Relaxed structures: Ge4SnSiN8

Biaxial strain was applied to Ge4SnSiN8 in the (0001) plane. Positive strain is tensile. Indices refer to the conventional cell of the ordered crystal (R3m). The atoms and the rest of the lattice relaxed, so that the only stress is the imposed one.

Ge4SnSiN8 (R3m), -1% biaxial strain in the (0001) plane, relaxed in PBEsol (VASP):
{"group": "R3m", "cell": {"a": 5.794, "c": 14.509}, "sites": [["Ge", "3a", 0, 0, 0.5023], ["Ge", "9b", 0.1669, 0.3337, 0.9582], ["N", "3a", 0, 0, 0.3682], ["N", "3a", 0, 0, 0.8773], ["N", "9b", 0.0121, 0.5061, 0.8826], ["N", "9b", 0.1667, 0.3335, 0.7028], ["Si", "3a", 0, 0, 0.747], ["Sn", "3a", 0, 0, 0.1243]]}

Ge4SnSiN8 (R3m), -0.5% biaxial strain in the (0001) plane, relaxed in PBEsol (VASP):
{"group": "R3m", "cell": {"a": 5.823, "c": 14.481}, "sites": [["Ge", "3a", 0, 0, 0.5026], ["Ge", "9b", 0.1669, 0.3338, 0.9582], ["N", "3a", 0, 0, 0.3681], ["N", "3a", 0, 0, 0.8774], ["N", "9b", 0.0123, 0.5062, 0.8826], ["N", "9b", 0.1667, 0.3334, 0.7028], ["Si", "3a", 0, 0, 0.7469], ["Sn", "3a", 0, 0, 0.1243]]}

Ge4SnSiN8 (R3m), +0.5% biaxial strain in the (0001) plane, relaxed in PBEsol (VASP):
{"group": "R3m", "cell": {"a": 5.882, "c": 14.426}, "sites": [["Ge", "3a", 0, 0, 0.503], ["Ge", "9b", 0.167, 0.3341, 0.9581], ["N", "3a", 0, 0, 0.368], ["N", "3a", 0, 0, 0.8777], ["N", "9b", 0, 0.5, 0.3695], ["N", "9b", 0.0127, 0.5063, 0.8824], ["Si", "3a", 0, 0, 0.7467], ["Sn", "3a", 0, 0, 0.1241]]}

Ge4SnSiN8 (R3m), +1% biaxial strain in the (0001) plane, relaxed in PBEsol (VASP):
{"group": "R3m", "cell": {"a": 5.911, "c": 14.4}, "sites": [["Ge", "3a", 0, 0, 0.5033], ["Ge", "9b", 0.1671, 0.3342, 0.9581], ["N", "3a", 0, 0, 0.3679], ["N", "3a", 0, 0, 0.8779], ["N", "9b", 0.0001, 0.5, 0.3696], ["N", "9b", 0.0129, 0.5064, 0.8824], ["Si", "3a", 0, 0, 0.7467], ["Sn", "3a", 0, 0, 0.124]]}

Ge4SnSiN8 (R3m), +1% biaxial strain in the (0001) plane, other dimensions held, relaxed in PBEsol (VASP):
{"group": "R3m", "cell": {"a": 5.911, "c": 14.453}, "sites": [["Ge", "3a", 0, 0, 0.5032], ["Ge", "9b", 0.1671, 0.3342, 0.9581], ["N", "3a", 0, 0, 0.3678], ["N", "3a", 0, 0, 0.8779], ["N", "9b", 0.013, 0.5065, 0.8824], ["N", "9b", 0.1667, 0.3334, 0.7029], ["Si", "3a", 0, 0, 0.7466], ["Sn", "3a", 0, 0, 0.1241]]}
